NaSr2LaTe4 (P2/m)

NaSr2LaTe4 was built from NaSr2LaS4 (P2/m) by replacing S by Te.

We optimised the atoms and lattice with plane-wave HSE06 in our DFT code, keeping the symmetry. For comparison we relaxed it with r2SCAN (our DFT code), the machine-learned potential PET-OMAD-S and MS0 (VASP).

Computing times, on virtual CPUs of a shared AMD EPYC server
Method | k-points | One run
HSE06 (our DFT code) | 4×6×4 | 74 s on 4 CPUs
r2SCAN (our DFT code) | 4×6×4 | 77 s on 1 CPU
MS0 (VASP) | 4×6×4 | not given
RS-DDH+SOC (our DFT code) | 2×3×2 | 2.9 min on 2 CPUs
PET-OMAD-S | n/a | under 1 s on 1 CPU
One run is the wall time to compute the 8-atom cell from scratch, at fixed geometry with those k-points, plus any analysis of its bands, orbitals and charges, which differs between methods. One run of RS-DDH+SOC (our DFT code) leaves out the run for its permittivity.

Spin-orbit coupling is left out of the properties listed below, though the crystal holds Te. MS0 is the first meta-GGA “made simple”. MS0 typically makes a semiconductor's gap 0.6 eV too narrow.

The crystal is monoclinic (P2/m). Its primitive cell in extended XYZ format, in Å:
8
Lattice="8.0496 0 -0.0012 0 4.6874 0 -2.5977 0 7.6119" pbc="T T T"
Na 0 0 0
Te 0.078 0 5.787
Te 5.374 0 1.824
Te 1.413 2.344 1.858
Te 4.039 2.344 5.753
Sr -1.299 2.344 3.806
Sr 2.726 0 3.805
La 4.025 2.344 -0.001

Na has 6 Te at 3.24 to 3.31 Å; Sr has 6 Te at 3.31 to 3.36 Å; La has 6 Te at 3.21 to 3.26 Å.

Property | HSE06 | r2SCAN | PET-OMAD-S | MS0
Band gap (eV) | 1.68 | 1.42 | n/a | 1.47
Formation energy (eV/atom) | −1.763 | −1.833 | −1.477 | −1.670
Volume per atom (Å³) | 35.90 | 36.12 | 34.60 | 36.25
Bulk modulus (GPa) | n/a | n/a | 33 | n/a
Harmonic-mean electron mass (m_e) | n/a | 0.449 | n/a | 0.453
Harmonic-mean hole mass (m_e) | n/a | 0.53 | n/a | 0.57

In HSE06 the gap is direct. Local-orbital PBEsol+D3 in the program SIESTA disagrees on the band gap, giving 0.81 eV. LDA in the program VASP disagrees on the band gap, giving 0.84 eV. mBJ in the program VASP has no result, as it failed a test of convergence.

At 0 K, HSE06 finds no imaginary vibration at the zone centre.